Crystal record: TaW2Mo (Imm2)

The starting structure is a calculated one from the Alexandria database (agm003192807).

The geometry is from r2SCAN (our DFT code, 500 eV cutoff) under symmetry constraints. Single-point runs followed with RPA@r2SCAN (VASP). Values from the hybrid HSE06 (our DFT code) and PBEsol (our DFT code) follow a separate relaxation.

Computing times, on virtual CPUs of a shared AMD EPYC server
Method | k-points | One run
r2SCAN (our DFT code) | 11×11×11 | 1.9 min on 1 CPU
r2SCAN (GPAW) | 11×11×11 | not given
PBEsol (our DFT code) | 11×11×11 | 68 s on 1 CPU
r2SCAN (our DFT code, second run) | 11×11×11 | 71 s on 1 CPU
HSEsol (our DFT code) | 9×9×9 | 72 s on 4 CPUs
HSE06 (our DFT code) | 9×9×9 | 72 s on 4 CPUs
RPA@r2SCAN (VASP) | n/a | not given
PBEsol+DMFT (w2dynamics) | 12×12×12 | not given
One run is the wall time to compute the 4-atom cell from scratch, at fixed geometry with those k-points, plus any analysis of its bands, orbitals and charges, which differs between methods. The RPA's time for a cell covers about twenty starts of its program, on the primitive cell and several k-meshes, which count as one run. DMFT's k-points and times are for primitive cells, which can have fewer atoms, and one run covers its bands and all the iterations of its loop.

The RPA's numerical error is about 5 meV per atom in a crystal with a clear gap and 15 in one without, or at times three times that, so it doesn't resolve smaller differences. The Fermi velocity is from interpolated bands, which at times puts it 10 to 20% too low. HSE06 tends to make a metal's bands too wide and its moments too large, so a GGA is often nearer to measurement. The density of states is a broadened average over interpolated bands, and can be 20% or more from the value at the Fermi level itself.

{"space_group": "Imm2 (No. 44)", "abc_angstrom": [3.193, 4.519, 9.021], "angles": [90, 90, 90], "sites": [["Mo", "2b", 0, 0.5, 0.2478], ["Ta", "2a", 0, 0, 0.9998], ["W", "2a", 0, 0, 0.5015], ["W", "2b", 0.5, 0, 0.2545]]}

Formation energy (eV/atom): r2SCAN gives −0.101, HSE06 gives −0.109, PBEsol gives −0.099, RPA@r2SCAN gives −0.083
Volume per atom (Å³): r2SCAN gives 16.27, HSE06 gives 16.15, PBEsol gives 16.00
Bulk modulus (GPa): PBEsol gives 283
Density of states at E_F (states/eV per atom): r2SCAN gives 0.36, HSE06 gives 0.30, PBEsol gives 0.38
Shear modulus (GPa): PBEsol gives 128
Debye temperature from elasticity (K): PBEsol gives 366
Highest phonon at Γ (cm⁻¹): r2SCAN gives 250, HSE06 gives 257, PBEsol gives 249
Mean Fermi velocity (10⁵ m/s): r2SCAN gives 8.1, HSE06 gives 8.9, PBEsol gives 8.0

It has no band gap in r2SCAN. It has none in HSEsol or HSE06 either. Dynamical mean-field theory (PBEsol+DMFT in w2dynamics; U = 3.2 eV and J = 0.53 eV on Mo d) describes the paramagnet at 600 K. Such results depend on U and J. The paramagnet is a Fermi liquid. It has a mass enhancement of 1.0 and no large unscreened d moment.

At 0 K, r2SCAN finds no imaginary vibration at the zone centre.